LaPIn2O6 (P-3m1)

This crystal was built from YBiIn2O6 (P-3m1; itself made from YScO3 by substitution) by replacing Y by La, then replacing Bi by P.

Method
The geometry is from PBEsol (VASP, 520 eV cutoff) under symmetry constraints. Values from the machine-learned potential MACE-MPA-0+D3(BJ) follow a separate relaxation.

Computing times, on virtual CPUs of a shared server
Method | k-points | One run
PBEsol (VASP) | 7×7×2 | 1.7 min on 1 CPU
SCAN (VASP) | 7×7×2 | 6.8 min on 1 CPU
MACE-MPA-0+D3(BJ) | n/a | under 1 s on 1 CPU
One run is the wall time to compute the 10-atom cell from scratch, at fixed geometry with those k-points, plus any analysis of its bands, orbitals and charges, which differs between methods.

A machine-learned potential finds that this structure, once disturbed, distorts and gains at least 346 meV per atom. The formation energy's elemental references include orthorhombic P.

Properties
Band gap (eV): PBEsol gives 0.84
Formation energy (eV/atom): PBEsol gives −1.709, MACE-MPA-0+D3(BJ) gives −1.809
Volume per atom (Å³): PBEsol gives 14.08, MACE-MPA-0+D3(BJ) gives 14.37
Bulk modulus (GPa): MACE-MPA-0+D3(BJ) gives 124

In PBEsol the gap is indirect; the valence edge is mainly O p and P s; the conduction edge is mainly P p and O p.

Stability
At 0 K, MACE-MPA-0+D3(BJ) finds it unstable, with imaginary vibration at the zone centre (down to 457i cm⁻¹).

Structure
The crystal is trigonal (P-3m1). Its primitive cell in JSON:
{"lattice_angstrom": [[-1.8231, 3.1577, 0.0], [-1.8231, -3.1577, 0.0], [0.0, 0.0, 12.2282]], "species": ["O", "O", "O", "O", "O", "O", "La", "In", "In", "P"], "fractional": [[0.6667, 0.3333, 0.5903], [0.6667, 0.3333, 0.9376], [0.0, 0.0, 0.7623], [0.0, 0.0, 0.2377], [0.3333, 0.6667, 0.4097], [0.3333, 0.6667, 0.0624], [0.0, 0.0, 0.5], [0.6667, 0.3333, 0.7639], [0.3333, 0.6667, 0.2361], [0.0, 0.0, 0.0]]}